Relaxed structures: WMo8

One point defect at a time was put into WMo8: Mo vacancy (next to 6 Mo and 2 W); W-on-Mo antisite (next to 6 Mo and 2 W); W-on-Mo antisite (next to 8 Mo). The perfect cell has 27 atoms. Its lattice was held, and the atoms relaxed.

A neutral Mo vacancy (next to 6 Mo and 2 W) in WMo8 (I4/mmm), 27-atom cell, relaxed in r2SCAN:
{"group": "Fmm2", "cell": {"a": 9.461, "b": 13.376, "c": 13.376}, "sites": [["Mo", "4a", 0, 0, 0.6675], ["Mo", "8c", 0, 0.1656, 0.1657], ["Mo", "8c", 0, 0.1659, 0.8342], ["Mo", "8c", 0, 0.1675, 0.4999], ["Mo", "8d", 0.1666, 0, 0.1664], ["Mo", "8d", 0.1683, 0, 0.5001], ["Mo", "16e", 0.1666, 0.1666, 0], ["Mo", "16e", 0.1674, 0.1662, 0.6663], ["Mo", "16e", 0.1675, 0.1663, 0.3337], ["W", "4a", 0, 0, 0.3325], ["W", "8d", 0.1662, 0, 0.8337]]}

A neutral Mo vacancy (next to 6 Mo and 2 W) in WMo8 (I4/mmm), 27-atom cell, relaxed in PBEsol:
{"group": "Fmm2", "cell": {"a": 9.401, "b": 13.288, "c": 13.288}, "sites": [["Mo", "4a", 0, 0, 0.6674], ["Mo", "8c", 0, 0.1656, 0.1656], ["Mo", "8c", 0, 0.1661, 0.8342], ["Mo", "8c", 0, 0.1675, 0.5], ["Mo", "8d", 0.1664, 0, 0.1661], ["Mo", "8d", 0.1683, 0, 0.5002], ["Mo", "16e", 0.1663, 0.1664, 0.0001], ["Mo", "16e", 0.1674, 0.1663, 0.6663], ["Mo", "16e", 0.1675, 0.1664, 0.3337], ["W", "4a", 0, 0, 0.3326], ["W", "8d", 0.166, 0, 0.8339]]}

A neutral W-on-Mo antisite (next to 6 Mo and 2 W) in WMo8 (I4/mmm), 27-atom cell, relaxed in r2SCAN:
{"group": "Fmm2", "cell": {"a": 9.461, "b": 13.376, "c": 13.376}, "sites": [["Mo", "4a", 0, 0, 0.6665], ["Mo", "8c", 0, 0.1667, 0.5001], ["Mo", "8c", 0, 0.1667, 0.8333], ["Mo", "8c", 0, 0.1667, 0.1666], ["Mo", "8d", 0.1667, 0, 0.5], ["Mo", "8d", 0.1667, 0, 0.1667], ["Mo", "16e", 0.1666, 0.1668, 0.6666], ["Mo", "16e", 0.1666, 0.1668, 0.3333], ["Mo", "16e", 0.1667, 0.1668, 0.0001], ["W", "4a", 0, 0, 0.0001], ["W", "4a", 0, 0, 0.3334], ["W", "8d", 0.1668, 0, 0.8332]]}

A neutral W-on-Mo antisite (next to 6 Mo and 2 W) in WMo8 (I4/mmm), 27-atom cell, relaxed in PBEsol:
{"group": "Fmm2", "cell": {"a": 9.401, "b": 13.288, "c": 13.288}, "sites": [["Mo", "4a", 0, 0, 0.6664], ["Mo", "8c", 0, 0.1667, 0.5001], ["Mo", "8c", 0, 0.1668, 0.8333], ["Mo", "8c", 0, 0.1668, 0.1665], ["Mo", "8d", 0.1666, 0, 0.5001], ["Mo", "8d", 0.1668, 0, 0.1667], ["Mo", "16e", 0.1665, 0.1669, 0.6666], ["Mo", "16e", 0.1666, 0.1669, 0.3333], ["Mo", "16e", 0.1668, 0.1669, 0.0001], ["W", "4a", 0, 0, 0.0002], ["W", "4a", 0, 0, 0.3334], ["W", "8d", 0.1668, 0, 0.8332]]}

A neutral W-on-Mo antisite (next to 8 Mo) in WMo8 (I4/mmm), 27-atom cell, relaxed in r2SCAN:
{"group": "Imm2", "cell": {"a": 9.458, "b": 9.461, "c": 9.458}, "sites": [["Mo", "2b", 0, 0.5, 0.3335], ["Mo", "4c", 0.1664, 0, 0.5001], ["Mo", "4c", 0.1666, 0, 0.8332], ["Mo", "4c", 0.1668, 0, 0.1667], ["Mo", "4d", 0, 0.1666, 0.3334], ["Mo", "4d", 0, 0.1667, 0.6665], ["Mo", "8e", 0.1666, 0.3333, 0.4999], ["Mo", "8e", 0.1666, 0.3334, 0.1667], ["Mo", "8e", 0.1668, 0.3333, 0.8334], ["W", "2b", 0, 0.5, 0.6666], ["W", "2b", 0, 0.5, 0.9999], ["W", "4d", 0, 0.1666, 0.0001]]}

A neutral W-on-Mo antisite (next to 8 Mo) in WMo8 (I4/mmm), 27-atom cell, relaxed in PBEsol:
{"group": "Imm2", "cell": {"a": 9.396, "b": 9.401, "c": 9.396}, "sites": [["Mo", "2a", 0, 0, 0.3336], ["Mo", "4c", 0.1663, 0.5, 0.5001], ["Mo", "4c", 0.1667, 0.5, 0.8331], ["Mo", "4c", 0.1668, 0.5, 0.1668], ["Mo", "4d", 0, 0.3334, 0.6664], ["Mo", "4d", 0, 0.3335, 0.3335], ["Mo", "8e", 0.1665, 0.1668, 0.4999], ["Mo", "8e", 0.1667, 0.1666, 0.1668], ["Mo", "8e", 0.1669, 0.1668, 0.8333], ["W", "2a", 0, 0, 0.6665], ["W", "2a", 0, 0, 0], ["W", "4d", 0, 0.3334, 0.0001]]}
